Relaxed structures: Ba3HfTi2O9

In Ba3HfTi2O9, one Ba atom in 6 (site 1 of 2) was replaced by K, Sr or Pb. All runs used one cell of 30 atoms, in which the atoms and the lattice relaxed.

K substituting for Ba (site 1 of 2) in Ba3HfTi2O9 (Pmm2), 1 in 6, spin-polarized, relaxed in PBE:
30
Lattice="-4.0703 0.0008 -4.2223 4.0703 0.0008 -4.2223 0 -12.1147 0.0022" pbc="T T T"
O 0.001 -9.97 -8.186
O -0.002 -6.059 -8.212
O 0.002 -2.13 -8.179
Hf -0.002 -0.05 -8.128
Ti 0.003 -8.05 -7.976
Ti 0.002 -4.056 -7.965
O 0.006 -8.033 -6.171
O -0.02 -4.102 -6.175
O -0.029 -12.08 -6.034
Ba -2.035 -10.035 -5.981
Ba 2.035 -10.048 -5.979
Ba -2.035 -6.058 -5.962
Ba 2.035 -6.017 -5.952
Ba -2.035 -2.128 -5.975
K 2.035 -2.118 -5.979
O -0.001 -9.971 -3.964
O -2.035 -8.018 -3.952
O 0.002 -6.06 -3.99
O -2.035 -4.116 -3.97
O -0.002 -2.13 -3.957
O -2.035 -12.039 -3.94
O 2.035 -12.032 -3.905
O 2.035 -8.019 -3.948
O 2.035 -4.113 -3.918
Hf 0.002 -0.051 -3.906
Ti -0.003 -8.051 -3.753
Ti -0.002 -4.056 -3.742
O 0.02 -4.103 -1.953
O -0.006 -8.033 -1.949
O 0.029 -12.081 -1.811

Sr substituting for Ba (site 1 of 2) in Ba3HfTi2O9 (Pmm2), 1 in 6, relaxed in PBE:
30
Lattice="-4.0653 0.0022 -4.1747 4.0653 0.0022 -4.1747 0 -12.1228 0.0064" pbc="T T T"
O 0.003 -10.001 -8.087
O 0.005 -6.048 -8.105
O -0.031 -2.123 -8.119
Hf 0.007 -0.016 -8.037
Ti 0.002 -8.029 -7.899
Ti 0.011 -4.059 -7.896
O -0.013 -8.032 -6.082
O 0.021 -4.045 -6.08
O 0.248 -0.073 -5.976
Ba -2.033 -9.994 -5.92
Ba 2.033 -10.012 -5.905
Ba -2.033 -6.045 -5.882
Ba 2.033 -6.046 -5.872
Ba -2.033 -2.11 -5.922
Sr 2.033 -2.153 -5.813
O -2.033 -12.116 -4.137
O -0.003 -10.004 -3.913
O -2.033 -8.033 -3.892
O 2.033 -8.034 -3.912
O -0.005 -6.05 -3.93
O 2.033 -4.06 -3.916
O -2.033 -4.049 -3.89
O 0.031 -2.125 -3.944
Hf -0.007 -0.018 -3.862
O 2.033 -12.113 -3.654
Ti -0.002 -8.031 -3.724
Ti -0.011 -4.062 -3.721
O 0.013 -8.034 -1.908
O -0.021 -4.047 -1.905
O -0.248 -0.075 -1.801

Pb substituting for Ba (site 1 of 2) in Ba3HfTi2O9 (Pmm2), 1 in 6, relaxed in PBE:
30
Lattice="-4.0816 0.006 -4.2028 4.0816 0.006 -4.2028 0 -12.13 0.0174" pbc="T T T"
O 0.002 -6.02 -8.163
O -0.061 -2.109 -8.221
O -0.014 -9.973 -8.134
Hf 0.014 -0.022 -8.076
Ti 0.003 -8.066 -7.937
Ti 0.053 -4.101 -7.938
O 0.006 -8.025 -6.127
O -0.001 -4.072 -6.138
O -0.055 -12.073 -6.007
Ba 2.041 -10.056 -5.928
Ba -2.041 -10.033 -5.936
Ba -2.041 -6.081 -5.927
Ba 2.041 -6.075 -5.887
Ba -2.041 -2.103 -5.936
Pb 2.041 -2.224 -5.606
O 2.041 -12.108 -3.967
O -0.002 -6.026 -3.96
O -2.041 -4.066 -3.955
O 2.041 -4.037 -3.975
O 0.061 -2.115 -4.018
O -2.041 -12.053 -3.931
O 0.014 -9.979 -3.931
O -2.041 -8.028 -3.93
O 2.041 -8.016 -3.915
Hf -0.014 -0.028 -3.873
Ti -0.003 -8.072 -3.735
Ti -0.053 -4.107 -3.736
O -0.006 -8.031 -1.924
O 0.001 -4.078 -1.936
O 0.055 -12.079 -1.805
